Mo3Mn2 (P4/mmm)

Mo3Mn2 was built from W3Cr2 (P4/mmm) by replacing W by Mo, then replacing Cr by Mn.

Method
We optimised the atoms and lattice with plane-wave PBEsol in Quantum ESPRESSO, keeping the symmetry. We then ran BEEF-vdW (VASP) on the result. For comparison we relaxed it with the machine-learned potential SevenNet-l3i5.

Computing times, on virtual CPUs of a shared Intel Xeon server
Method | k-points | One run
PBEsol (Quantum ESPRESSO) | 10×10×2 | 10 min on 16 CPUs
BEEF-vdW (VASP) | 10×10×2 | not given
r2SCAN (VASP) | 10×10×2 | not given
SevenNet-l3i5 | n/a | under 1 s on 1 CPU
One run is the wall time to compute the 10-atom cell from scratch, at fixed geometry with those k-points, plus any analysis of its bands, orbitals and charges, which differs between methods.

A machine-learned potential finds that this structure, once disturbed, distorts and gains at least 11 meV per atom. The formation energy's elemental references include antiferromagnetic fcc Mn. BEEF-vdW is a GGA with nonlocal correlation for dispersion forces, fitted with surface chemistry in mind. The density of states is a broadened average over interpolated bands, and can be 20% or more from the value at the Fermi level itself. The spins were started parallel, and another order may lie lower.

Structure
data_Mo3Mn2
_symmetry_space_group_name_H-M 'P4/mmm'
_symmetry_Int_Tables_number 123
_cell_length_a 3.027
_cell_length_b 3.027
_cell_length_c 14.688
_cell_angle_alpha 90
_cell_angle_beta 90
_cell_angle_gamma 90
loop_
_atom_site_label
_atom_site_fract_x
_atom_site_fract_y
_atom_site_fract_z
Mn1 0.5 0.5 0.097
Mn2 0.5 0.5 0.2922
Mo1 0 0 0
Mo2 0.5 0.5 0.5
Mo3 0 0 0.1943
Mo4 0 0 0.3919

Properties
Property | PBEsol | SevenNet-l3i5 | BEEF-vdW
Formation energy (eV/atom) | 0.129 | 0.013 | n/a
Spin moment per atom (μB) | 0.31 | n/a | 0.39
Volume per atom (Å³) | 13.45 | 13.85 | n/a
Bulk modulus (GPa) | n/a | 194 | n/a
Density of states at E_F (states/eV per atom) | 1.29 | n/a | 1.24

It has no band gap in PBEsol, and the states at the Fermi level are mainly Mn d and Mo d.

Stability
At 0 K, SevenNet-l3i5 finds no imaginary vibration in a supercell of 40 atoms. In PBEsol it is unstable against its elements.